Relaxed structures: Lu2Si2O7

In Lu2Si2O7, one O atom in 28 (site 5 of 5) was replaced by N or P. All runs used one cell of 44 atoms, in which the atoms and the lattice relaxed.

Lu2Si2O7 (P21/m), relaxed in HISS:
{"group": "P2_1/m", "cell": {"a": 5.0, "b": 7.9, "c": 7.254, "beta": 109.33}, "sites": [["Lu", "4f", 0.27, 0.0083, 0.7486], ["O", "2e", 0.0738, 0.25, 0.8149], ["O", "2e", 0.4313, 0.75, 0.689], ["O", "2e", 0.4914, 0.75, 0.3352], ["O", "4f", 0.1654, 0.0786, 0.4055], ["O", "4f", 0.2824, 0.5828, 0.0321], ["Si", "2e", 0.2111, 0.75, 0.1314], ["Si", "2e", 0.3441, 0.25, 0.425]]}

N substituting for O (site 5 of 5) in Lu2Si2O7 (P21/m), 1 in 28, spin-polarized, relaxed in HSE06:
44
Lattice="2.6255 0 6.854 0 7.9546 0 -10.0772 0 0.0755" pbc="T T T"
O -3.634 4.638 0.222
O -3.634 7.294 0.222
O -8.733 4.639 0.281
O -8.733 7.292 0.281
Si -4.234 5.966 0.899
Si -9.338 5.966 0.968
N -5.879 5.966 1.325
O -0.827 5.966 1.26
Lu -1.959 4.038 1.735
Lu -1.959 7.894 1.735
Lu -7.039 4.015 1.793
Lu -7.039 7.917 1.793
O -7.996 1.989 2.201
O -2.944 1.989 2.159
O -3.371 5.966 2.326
O -8.451 5.966 2.38
O -5.206 0.632 2.839
O -0.159 0.627 2.793
O -5.206 3.345 2.839
O -0.159 3.35 2.793
Si 0.689 1.989 2.922
Si -4.343 1.989 2.958
Si -8.162 5.966 4.015
Si -3.107 5.966 3.976
O -7.302 4.607 4.139
O -2.251 4.606 4.097
O -7.302 7.325 4.139
O -2.251 7.326 4.097
O -4.085 1.989 4.607
O 0.949 1.989 4.569
O 0.521 5.966 4.744
O -4.505 5.966 4.776
Lu -0.435 0.071 5.138
Lu -0.435 3.906 5.138
Lu -5.486 0.067 5.187
Lu -5.486 3.91 5.187
O -6.632 1.989 5.647
O -1.599 1.989 5.622
Si -3.16 1.989 6.004
Si 1.888 1.989 5.961
O 1.294 0.662 6.648
O 1.294 3.315 6.648
O -3.766 0.662 6.691
O -3.766 3.315 6.691

N substituting for O (site 5 of 5) in Lu2Si2O7 (P21/m), 1 in 28, spin-polarized, relaxed in PBEsol:
44
Lattice="2.5924 0 6.8031 0 7.8983 0 -10.0366 0 0.108" pbc="T T T"
O -3.633 4.587 0.214
O -3.633 7.26 0.214
O -8.707 4.589 0.292
O -8.707 7.258 0.292
Si -4.254 5.924 0.883
Si -9.327 5.924 0.974
O -0.862 5.924 1.244
N -5.893 5.924 1.33
Lu -1.983 4.019 1.736
Lu -1.983 7.828 1.736
Lu -7.035 4.007 1.812
Lu -7.035 7.84 1.812
O -2.927 1.975 2.134
O -7.955 1.975 2.19
O -3.375 5.924 2.318
O -8.432 5.924 2.392
O -5.197 0.605 2.832
O -0.169 0.6 2.764
O -5.197 3.345 2.832
O -0.169 3.349 2.764
Si -4.334 1.975 2.938
Si 0.68 1.975 2.879
Si -8.143 5.924 4.037
Si -3.109 5.924 3.978
O -2.255 4.55 4.086
O -7.283 4.552 4.149
O -7.283 7.296 4.149
O -2.255 7.297 4.086
O 0.937 1.975 4.538
O -4.077 1.975 4.597
O 0.491 5.924 4.735
O -4.514 5.924 4.785
Lu -0.425 0.081 5.1
Lu -0.425 3.868 5.1
Lu -5.455 0.076 5.168
Lu -5.455 3.873 5.168
O -6.589 1.975 5.644
O -1.576 1.975 5.603
Si 1.884 1.975 5.938
Si -3.142 1.975 6
O 1.276 0.639 6.618
O 1.276 3.31 6.618
O -3.762 0.64 6.681
O -3.762 3.309 6.681

N substituting for O (site 5 of 5) in Lu2Si2O7 (P21/m), 1 in 28, spin-polarized, relaxed in r2SCAN:
44
Lattice="2.6023 0 6.8168 0 7.9243 0 -10.0423 0 0.0958" pbc="T T T"
O -3.634 4.613 0.218
O -3.634 7.273 0.218
O -8.713 4.615 0.289
O -8.713 7.271 0.289
Si -4.242 5.943 0.891
Si -9.325 5.943 0.974
O -0.849 5.943 1.248
N -5.882 5.943 1.325
Lu -1.972 4.026 1.734
Lu -1.972 7.861 1.734
Lu -7.031 4.008 1.802
Lu -7.031 7.878 1.802
O -2.93 1.981 2.143
O -7.963 1.981 2.193
O -3.381 5.943 2.323
O -8.443 5.943 2.39
O -5.19 0.619 2.83
O -0.16 0.615 2.77
O -5.19 3.343 2.83
O -0.16 3.347 2.77
Si -4.33 1.981 2.945
Si 0.686 1.981 2.895
Si -8.146 5.943 4.024
Si -3.109 5.943 3.973
O -7.288 4.579 4.144
O -2.256 4.578 4.089
O -7.288 7.307 4.144
O -2.256 7.308 4.089
O 0.951 1.981 4.542
O -4.065 1.981 4.593
O 0.502 5.943 4.735
O -4.506 5.943 4.777
Lu -0.429 0.075 5.111
Lu -0.429 3.887 5.111
Lu -5.462 0.07 5.172
Lu -5.462 3.892 5.172
O -6.599 1.981 5.642
O -1.583 1.981 5.606
Si 1.885 1.981 5.939
Si -3.144 1.981 5.994
O 1.287 0.653 6.623
O 1.287 3.309 6.623
O -3.755 0.653 6.678
O -3.755 3.309 6.678

N substituting for O (site 5 of 5) in Lu2Si2O7 (P21/m), 1 in 28, spin-polarized, relaxed in HISS:
44
Lattice="2.6129 0 6.829 0 7.9268 0 -10.0352 0 0.0775" pbc="T T T"
O -3.623 4.625 0.224
O -3.623 7.265 0.224
O -8.7 4.627 0.283
O -8.7 7.264 0.283
Si -4.22 5.945 0.898
Si -9.303 5.945 0.968
N -5.857 5.945 1.318
O -0.825 5.945 1.256
Lu -1.954 4.023 1.731
Lu -1.954 7.867 1.731
Lu -7.014 4 1.788
Lu -7.014 7.89 1.788
O -7.963 1.982 2.196
O -2.931 1.982 2.154
O -3.363 5.945 2.32
O -8.424 5.945 2.375
O -5.181 0.632 2.831
O -0.155 0.627 2.785
O -5.181 3.331 2.831
O -0.155 3.336 2.785
Si 0.689 1.982 2.914
Si -4.322 1.982 2.951
Si -8.133 5.945 4.001
Si -3.098 5.945 3.96
O -7.277 4.593 4.126
O -2.247 4.592 4.083
O -7.277 7.297 4.126
O -2.247 7.298 4.083
O -4.061 1.982 4.59
O 0.953 1.982 4.551
O 0.517 5.945 4.725
O -4.488 5.945 4.757
Lu -0.431 0.071 5.12
Lu -0.431 3.893 5.12
Lu -5.461 0.066 5.169
Lu -5.461 3.898 5.169
O -6.603 1.982 5.629
O -1.591 1.982 5.602
Si 1.882 1.982 5.939
Si -3.145 1.982 5.982
O 1.29 0.664 6.624
O 1.29 3.3 6.624
O -3.748 0.663 6.667
O -3.748 3.3 6.667

P substituting for O (site 5 of 5) in Lu2Si2O7 (P21/m), 1 in 28, spin-polarized, relaxed in HSE06:
44
Lattice="2.6683 0 6.846 0 7.9931 0 -10.2398 0 0.0738" pbc="T T T"
O -8.92 4.648 0.294
O -3.479 4.627 0.277
O -8.92 7.342 0.294
O -3.479 7.363 0.277
P -6.137 5.995 0.357
Si -4.11 5.995 0.851
Si -9.482 5.995 0.983
O -0.792 5.995 1.332
Lu -1.937 4.054 1.781
Lu -1.937 7.936 1.781
Lu -7.23 0.018 1.861
Lu -7.23 3.979 1.861
O -8.17 1.998 2.232
O -3.023 1.998 2.191
O -3.33 5.995 2.329
O -8.547 5.995 2.379
O -0.139 0.631 2.842
O -5.347 0.656 2.833
O -5.347 3.341 2.833
O -0.139 3.366 2.842
Si -4.446 1.998 2.952
Si 0.685 1.998 2.978
Si -8.302 5.995 4.029
Si -3.162 5.995 4.006
O -7.441 4.63 4.149
O -2.289 4.633 4.147
O -7.441 7.36 4.149
O -2.289 7.357 4.147
O -4.181 1.998 4.609
O 0.951 1.998 4.616
O -4.686 5.995 4.564
O 0.532 5.995 4.736
Lu -5.595 0.055 5.183
Lu -0.441 0.083 5.162
Lu -5.595 3.942 5.183
Lu -0.441 3.914 5.162
O -6.748 1.998 5.606
O -1.674 1.998 5.637
Si -3.245 1.998 6.003
Si 1.946 1.998 5.985
O -3.879 0.698 6.724
O 1.373 0.674 6.678
O -3.879 3.298 6.724
O 1.373 3.322 6.678

P substituting for O (site 5 of 5) in Lu2Si2O7 (P21/m), 1 in 28, spin-polarized, relaxed in PBEsol:
44
Lattice="2.6482 0 6.789 0 7.9265 0 -10.2057 0 0.0899" pbc="T T T"
O -8.897 4.588 0.291
O -3.492 4.567 0.281
P -6.16 5.945 0.312
O -8.897 7.301 0.291
O -3.492 7.323 0.281
Si -4.138 5.945 0.85
Si -9.471 5.945 0.974
O -0.818 5.945 1.324
Lu -1.957 4.033 1.79
Lu -1.957 7.857 1.79
Lu -7.22 3.968 1.859
Lu -7.22 7.922 1.859
O -8.128 1.982 2.191
O -2.999 1.982 2.159
O -3.322 5.945 2.329
O -8.513 5.945 2.371
O -5.336 0.627 2.804
O -0.138 0.599 2.804
O -5.336 3.336 2.804
O -0.138 3.364 2.804
Si -4.435 1.982 2.911
Si 0.684 1.982 2.927
Si -8.28 5.945 4.035
Si -3.161 5.945 4.026
O -7.422 4.566 4.144
O -2.287 4.567 4.143
O -7.422 7.323 4.144
O -2.287 7.322 4.143
O -4.719 5.945 4.529
O -4.173 1.982 4.578
O 0.949 1.982 4.576
O 0.507 5.945 4.721
Lu -5.566 0.066 5.142
Lu -0.419 0.091 5.126
Lu -5.566 3.897 5.142
Lu -0.419 3.872 5.126
O -6.705 1.982 5.581
O -1.639 1.982 5.596
Si -3.215 1.982 5.969
Si 1.948 1.982 5.955
O 1.36 0.647 6.64
O 1.36 3.316 6.64
O -3.865 0.676 6.689
O -3.865 3.287 6.689

P substituting for O (site 5 of 5) in Lu2Si2O7 (P21/m), 1 in 28, spin-polarized, relaxed in r2SCAN:
44
Lattice="2.6506 0 6.8124 0 7.9599 0 -10.2106 0 0.0885" pbc="T T T"
O -8.906 4.621 0.299
O -3.485 4.599 0.275
O -8.906 7.319 0.299
O -3.485 7.341 0.275
P -6.139 5.97 0.371
Si -4.115 5.97 0.848
Si -9.473 5.97 0.985
O -0.812 5.97 1.324
Lu -1.946 4.038 1.782
Lu -1.946 7.902 1.782
Lu -7.22 0.009 1.867
Lu -7.22 3.971 1.867
O -8.14 1.99 2.217
O -3.008 1.99 2.175
O -3.328 5.97 2.324
O -8.539 5.97 2.386
O -5.332 0.643 2.82
O -0.136 0.617 2.817
O -5.332 3.337 2.82
O -0.136 3.363 2.817
Si -4.433 1.99 2.937
Si 0.685 1.99 2.95
Si -8.289 5.97 4.036
Si -3.164 5.97 4.002
O -2.294 4.603 4.145
O -2.294 7.337 4.145
O -7.431 4.6 4.154
O -7.431 7.34 4.154
O -4.697 5.97 4.544
O -4.163 1.99 4.592
O 0.956 1.99 4.588
O 0.513 5.97 4.728
Lu -0.432 0.087 5.138
Lu -0.432 3.893 5.138
Lu -5.573 0.056 5.167
Lu -5.573 3.924 5.167
O -6.718 1.99 5.595
O -1.656 1.99 5.618
Si -3.228 1.99 5.988
Si 1.946 1.99 5.962
O -3.869 0.692 6.708
O 1.366 0.664 6.654
O -3.869 3.288 6.708
O 1.366 3.316 6.654

P substituting for O (site 5 of 5) in Lu2Si2O7 (P21/m), 1 in 28, spin-polarized, relaxed in HISS:
44
Lattice="2.654 0 6.8237 0 7.9678 0 -10.1967 0 0.0781" pbc="T T T"
O -8.886 4.637 0.3
O -3.466 4.616 0.276
O -8.886 7.314 0.3
O -3.466 7.336 0.276
P -6.109 5.976 0.373
Si -4.089 5.976 0.847
Si -9.448 5.976 0.986
O -0.793 5.976 1.329
Lu -1.93 4.038 1.777
Lu -1.93 7.914 1.777
Lu -7.205 0.019 1.858
Lu -7.205 3.965 1.858
O -8.136 1.992 2.232
O -3.012 1.992 2.188
O -3.324 5.976 2.32
O -8.522 5.976 2.378
O -0.136 0.632 2.834
O -5.322 0.657 2.828
O -5.322 3.327 2.828
O -0.136 3.352 2.834
Si -4.426 1.992 2.949
Si 0.684 1.992 2.971
Si -8.273 5.976 4.019
Si -3.154 5.976 3.986
O -7.417 4.618 4.139
O -2.286 4.621 4.132
O -7.417 7.334 4.139
O -2.286 7.33 4.132
O -4.667 5.976 4.549
O -4.158 1.992 4.595
O 0.952 1.992 4.599
O 0.526 5.976 4.719
Lu -0.439 0.083 5.145
Lu -0.439 3.901 5.145
Lu -5.571 0.053 5.169
Lu -5.571 3.931 5.169
O -6.719 1.992 5.592
O -1.669 1.992 5.62
Si -3.233 1.992 5.986
Si 1.939 1.992 5.964
O -3.863 0.699 6.704
O 1.367 0.676 6.656
O -3.863 3.284 6.704
O 1.367 3.308 6.656
